Relaxed structures: MnPtSb

The amount of Cu in MnPtSb was varied, by putting it in place of one Mn atom in cells of 24 and 12 atoms. In each cell the atoms and the lattice relaxed.

Cu substituting for Mn in MnPtSb (P42/mmc), 12.5% Cu, spin-polarized, relaxed in PBEsol (VASP):
{"group": "I-4m2", "cell": {"a": 8.485, "c": 13.139}, "sites": [["Cu", "2a", 0, 0, 0], ["Mn", "2b", 0, 0, 0.5], ["Mn", "2c", 0, 0.5, 0.25], ["Mn", "2d", 0, 0.5, 0.75], ["Mn", "4e", 0, 0, 0.2526], ["Mn", "4f", 0, 0.5, 0.5021], ["Pt", "8i", 0, 0.2499, 0.8722], ["Pt", "8i", 0, 0.2515, 0.3774], ["Sb", "8g", 0.2453, 0.2453, 0], ["Sb", "8h", 0.2477, 0.2523, 0.25]]}

Cu substituting for Mn in MnPtSb (P42/mmc), 25% Cu, spin-polarized, relaxed in PBEsol (VASP):
{"group": "I-42m", "cell": {"a": 5.971, "c": 13.187}, "sites": [["Cu", "2a", 0, 0, 0], ["Mn", "2b", 0, 0, 0.5], ["Mn", "4e", 0, 0, 0.2515], ["Pt", "8i", 0.2498, 0.2498, 0.3748], ["Sb", "4c", 0, 0.5, 0], ["Sb", "4d", 0, 0.5, 0.25]]}
